Relaxed structures: NbAs

Shear strain was applied to NbAs between [100] and [001]. The strain is the decrease of the right angle between them, in hundredths of a radian. Only the atoms relaxed in the strained cells.

NbAs (I41md), relaxed in revPBE0 (VASP):
{"group": "I4_1md", "cell": {"a": 3.441, "c": 11.676}, "sites": [["As", "4a", 0, 0, 0.333], ["Nb", "4a", 0, 0, 0.751]]}

NbAs (I41md), relaxed in rev-vdW-DF2 (CP2K):
{"group": "I4_1md", "cell": {"a": 3.48, "c": 11.736}, "sites": [["As", "4a", 0, 0, 0.3329], ["Nb", "4a", 0, 0, 0.7511]]}

NbAs (I41md), +1.8% shear strain between [100] and [001], relaxed in r2SCAN (our DFT code):
{"group": "Cm", "cell": {"a": 12.22, "b": 3.456, "c": 3.457, "beta": 105.4}, "sites": [["As", "2a", 0.0832, 0.5, 0.5776], ["As", "2a", 0.3331, 0.5, 0.3346], ["Nb", "2a", 0.0008, 0, 0.9984], ["Nb", "2a", 0.2509, 0, 0.7574]]}

NbAs (I41md), +1.8% shear strain between [100] and [001], relaxed in PBEsol (VASP):
{"group": "Cm", "cell": {"a": 12.02, "b": 3.442, "c": 3.442, "beta": 105.61}, "sites": [["As", "2a", 0.0827, 0.5, 0.5765], ["As", "2a", 0.3326, 0.5, 0.3345], ["Nb", "2a", 0.0014, 0, 0.9988], ["Nb", "2a", 0.2513, 0, 0.7582]]}

NbAs (I41md), +1.8% shear strain between [100] and [001], relaxed in N12 (VASP):
{"group": "Cm", "cell": {"a": 11.873, "b": 3.419, "c": 3.419, "beta": 105.7}, "sites": [["As", "2a", 0.0825, 0.5, 0.5761], ["As", "2a", 0.3325, 0.5, 0.3346], ["Nb", "2a", 0.0015, 0, 0.999], ["Nb", "2a", 0.2515, 0, 0.7583]]}

NbAs (I41md), +1.8% shear strain between [100] and [001], relaxed in LDA (our DFT code):
{"group": "Cm", "cell": {"a": 11.972, "b": 3.417, "c": 3.417, "beta": 105.55}, "sites": [["As", "2a", 0.1673, 0, 0.6654], ["As", "2a", 0.4172, 0, 0.4233], ["Nb", "2a", 0.2488, 0.5, 0.242], ["Nb", "2a", 0.4988, 0.5, 0.0013]]}

NbAs (I41md), +1.8% shear strain between [100] and [001], relaxed in revPBE0 (VASP):
{"group": "Cm", "cell": {"a": 12.115, "b": 3.44, "c": 3.441, "beta": 105.46}, "sites": [["As", "2a", 0.0831, 0.5, 0.5767], ["As", "2a", 0.333, 0.5, 0.3339], ["Nb", "2a", 0.001, 0, 0.9985], ["Nb", "2a", 0.2509, 0, 0.759]]}

NbAs (I41md), +3.6% shear strain between [100] and [001], relaxed in r2SCAN (our DFT code):
{"group": "Cm", "cell": {"a": 12.161, "b": 3.456, "c": 3.457, "beta": 104.44}, "sites": [["As", "2a", 0.0832, 0.5, 0.5727], ["As", "2a", 0.3331, 0.5, 0.3367], ["Nb", "2a", 0.0008, 0, 0.996], ["Nb", "2a", 0.2508, 0, 0.7626]]}

NbAs (I41md), +3.6% shear strain between [100] and [001], relaxed in PBEsol (VASP):
{"group": "Cm", "cell": {"a": 11.961, "b": 3.442, "c": 3.443, "beta": 104.65}, "sites": [["As", "2a", 0.0828, 0.5, 0.5711], ["As", "2a", 0.3326, 0.5, 0.3369], ["Nb", "2a", 0.0014, 0, 0.9965], ["Nb", "2a", 0.2512, 0, 0.7636]]}

NbAs (I41md), +3.6% shear strain between [100] and [001], relaxed in N12 (VASP):
{"group": "Cm", "cell": {"a": 11.815, "b": 3.419, "c": 3.419, "beta": 104.75}, "sites": [["As", "2a", 0.0826, 0.5, 0.5703], ["As", "2a", 0.3325, 0.5, 0.3371], ["Nb", "2a", 0.0015, 0, 0.9966], ["Nb", "2a", 0.2514, 0, 0.764]]}

NbAs (I41md), +3.6% shear strain between [100] and [001], relaxed in LDA (our DFT code):
{"group": "Cm", "cell": {"a": 11.914, "b": 3.417, "c": 3.418, "beta": 104.6}, "sites": [["As", "2a", 0.1673, 0, 0.6631], ["As", "2a", 0.4171, 0, 0.4288], ["Nb", "2a", 0.2489, 0.5, 0.2365], ["Nb", "2a", 0.4987, 0.5, 0.0036]]}

NbAs (I41md), +3.6% shear strain between [100] and [001], relaxed in revPBE0 (VASP):
{"group": "Cm", "cell": {"a": 12.057, "b": 3.44, "c": 3.441, "beta": 104.51}, "sites": [["As", "2a", 0.0832, 0.5, 0.5721], ["As", "2a", 0.333, 0.5, 0.3362], ["Nb", "2a", 0.0011, 0, 0.9961], ["Nb", "2a", 0.2507, 0, 0.7636]]}

NbAs (I41md), +5.4% shear strain between [100] and [001], relaxed in r2SCAN (our DFT code):
{"group": "Cm", "cell": {"a": 12.103, "b": 3.456, "c": 3.458, "beta": 103.48}, "sites": [["As", "2a", 0.0833, 0.5, 0.5679], ["As", "2a", 0.3331, 0.5, 0.3388], ["Nb", "2a", 0.0009, 0, 0.9937], ["Nb", "2a", 0.2507, 0, 0.7676]]}

NbAs (I41md), +5.4% shear strain between [100] and [001], relaxed in PBEsol (VASP):
{"group": "Cm", "cell": {"a": 11.904, "b": 3.442, "c": 3.443, "beta": 103.7}, "sites": [["As", "2a", 0.0829, 0.5, 0.5659], ["As", "2a", 0.3326, 0.5, 0.3393], ["Nb", "2a", 0.0014, 0, 0.9942], ["Nb", "2a", 0.2511, 0, 0.7687]]}

NbAs (I41md), +5.4% shear strain between [100] and [001], relaxed in N12 (VASP):
{"group": "Cm", "cell": {"a": 11.758, "b": 3.419, "c": 3.42, "beta": 103.79}, "sites": [["As", "2a", 0.0827, 0.5, 0.5648], ["As", "2a", 0.3325, 0.5, 0.3396], ["Nb", "2a", 0.0016, 0, 0.9943], ["Nb", "2a", 0.2512, 0, 0.7692]]}

NbAs (I41md), +5.4% shear strain between [100] and [001], relaxed in LDA (our DFT code):
{"group": "Cm", "cell": {"a": 11.857, "b": 3.417, "c": 3.419, "beta": 103.64}, "sites": [["As", "2a", 0.1673, 0, 0.6606], ["As", "2a", 0.417, 0, 0.4341], ["Nb", "2a", 0.249, 0.5, 0.2314], ["Nb", "2a", 0.4987, 0.5, 0.0059]]}

NbAs (I41md), +5.4% shear strain between [100] and [001], relaxed in rev-vdW-DF2 (CP2K):
{"group": "Cm", "cell": {"a": 12.064, "b": 3.48, "c": 3.481, "beta": 103.65}, "sites": [["As", "2a", 0.0831, 0.5, 0.5662], ["As", "2a", 0.3328, 0.5, 0.3393], ["Nb", "2a", 0.0013, 0, 0.9937], ["Nb", "2a", 0.2509, 0, 0.7688]]}
